Pb2HgTe3 (Immm)

The starting structure is that of PbTe (Fm-3m), with 1/3 of the Pb replaced by Hg in one ordered arrangement.

Method
Structure relaxed by PBE in the program GPAW. Relaxed separately: the machine-learned potential PET-OMat-S.

Computing times, on virtual CPUs of a shared server
Method | k-points | One run
PBE (GPAW) | 8×8×8 | 4.3 min on 8 CPUs
SCAN (VASP) | 8×8×8 | not given
PET-OMat-S | n/a | under 1 s on 1 CPU
One run is the wall time to compute the 6-atom cell from scratch, at fixed geometry with those k-points, plus any analysis of its bands, orbitals and charges, which differs between methods.

A machine-learned potential finds that this structure, once disturbed, distorts and gains at least 34 meV per atom. The density of states is a broadened average over interpolated bands, and can be 20% or more from the value at the Fermi level itself. The orbitals' densities at the program's own Fermi level add up to more than the PBE density of states. Two such values in three are over 10% too low, and some by half.

Structure
The crystal is orthorhombic, Immm (No. 71), with a = 4.565 Å, b = 6.454 Å, c = 13.485 Å. Its sites are Te 2a (0, 0, 0), 4i (0, 0, 0.3428); Hg 2d (0, 1/2, 0); Pb 4j (1/2, 0, 0.1689).

Properties
Property | PBE | PET-OMat-S
Formation energy (eV/atom) | −0.252 | −0.251
Volume per atom (Å³) | 33.11 | 33.28
Density of states at E_F (states/eV per atom) | 0.24 | n/a
Highest phonon at Γ (cm⁻¹) | n/a | 100

It has no band gap in PBE, and the states at the Fermi level are mainly Te p. Local-orbital LDA in the program CP2K disagrees on the volume per atom, giving 30.18 Å³.

Stability
At 0 K, local-orbital LDA in the program CP2K finds no imaginary vibration at the zone centre, though PET-OMat-S finds it unstable against strain.